Cd6S4TeSe (R3)

Cd6S4TeSe was built from Zn3S2Se (R3; itself made from ZnS by substitution) by replacing 50% of the Se by Te in an ordered pattern, then replacing Zn by Cd.

How was it computed?
GPAW relaxed the cell in PBEsol, with GPAW's PBE PAW data sets, plane waves to 550 eV, Gaussian smearing of 0.02 eV. That geometry also served for the hybrid HSE06@PBE (GPAW). A copy was also relaxed with the machine-learned potential MACE-MPA-0.

Computing times, on virtual CPUs of a shared server
Method | k-points | One run
PBEsol (GPAW) | 4×4×4 | 3.1 min on 2 CPUs
GLLB-SC (GPAW) | 4×4×4 | 2.4 min on 2 CPUs
HSE06@PBE (GPAW) | 3×3×3 | 4.4 min on 4 CPUs
MACE-MPA-0 | n/a | under 1 s on 1 CPU
One run is the wall time to compute the 12-atom cell from scratch, at fixed geometry with those k-points, plus any analysis of its bands, orbitals and charges, which differs between methods.

Spin-orbit coupling is left out of the properties listed below, though the crystal holds Te. The formation energy's elemental references include the S8 molecule.

Where are the atoms?
data_Cd6S4TeSe
_symmetry_space_group_name_H-M 'R3'
_symmetry_Int_Tables_number 146
_cell_length_a 7.308
_cell_length_b 7.308
_cell_length_c 20.659
_cell_angle_alpha 90
_cell_angle_beta 90
_cell_angle_gamma 120
loop_
_atom_site_label
_atom_site_fract_x
_atom_site_fract_y
_atom_site_fract_z
S1 0.3266 0.3292 0.2074
S2 0 0 0.379
Cd1 0.3172 0.3072 0.3294
Cd2 0 0 0.8438
Cd3 0 0 0.1654
Cd4 0 0 0.5034
Te1 0 0 0.7098
Se1 0 0 0.0383

What does the calculation predict?
Band gap (eV): PBEsol gives 0.69, HSE06@PBE gives 1.62
Formation energy (eV/atom): PBEsol gives −0.566, MACE-MPA-0 gives −0.600
Volume per atom (Å³): PBEsol gives 26.54, MACE-MPA-0 gives 28.50
Bulk modulus (GPa): MACE-MPA-0 gives 44
Harmonic-mean electron mass (m_e): PBEsol gives 0.090
Harmonic-mean hole mass (m_e): PBEsol gives 0.25

In PBEsol the gap is direct; the conduction edge is mainly Cd s and S s.

What is known of its stability?
At 0 K, MACE-MPA-0 finds no imaginary vibration at the zone centre.